Relaxed structures: HfZrO4

The outermost plane of O on both faces of a (001) film of HfZrO4 was replaced by S or Se. The film has 12 atoms in its cell. They relaxed, at the in-plane lattice that an earlier step gave it.

A (001) film of HfZrO4, about 7 Å thick ({100} on the underlying tetragonal axes), relaxed in PBEsol (GPAW):
12
Lattice="5.1533 0 0 0 3.5704 0 0 0 18.3911" pbc="T T F"
O 2.043 2.678 6.415
O 4.79 2.678 6.357
Hf 0.775 0.893 6.774
Zr 3.398 2.678 7.879
O 4.511 0.893 8.173
O 2.037 0.893 8.339
O 3.116 2.678 10.052
O 0.642 2.678 10.218
Zr 1.755 0.893 10.512
Hf 4.378 2.678 11.617
O 0.363 0.893 12.034
O 3.11 0.893 11.976

A (001) film of HfZrO4, about 7 Å thick ({100} on the underlying tetragonal axes), with S for the outermost O, relaxed in PBEsol (GPAW):
12
Lattice="5.1533 0 0 0 3.5704 0 0 0 18.6693" pbc="T T F"
S 4.688 2.678 5.646
S 2.297 2.678 5.826
Hf 0.841 0.893 6.863
Zr 3.471 2.678 8.114
O 4.565 0.893 8.309
O 2.123 0.893 8.473
O 3.03 2.678 10.196
O 0.588 2.678 10.36
Zr 1.682 0.893 10.555
Hf 4.312 2.678 11.807
S 2.856 0.893 12.843
S 0.465 0.893 13.023

A (001) film of HfZrO4, about 7 Å thick ({100} on the underlying tetragonal axes), with Se for the outermost O, relaxed in PBEsol (GPAW):
12
Lattice="5.1533 0 0 0 3.5704 0 0 0 18.6693" pbc="T T F"
Se 4.607 2.678 5.44
Se 2.123 2.678 5.525
Hf 0.732 0.893 6.938
Zr 3.338 2.678 8.051
O 4.387 0.893 8.25
O 2.015 0.893 8.502
O 3.138 2.678 10.167
O 0.766 2.678 10.419
Zr 1.815 0.893 10.618
Hf 4.421 2.678 11.732
Se 3.03 0.893 13.144
Se 0.546 0.893 13.229
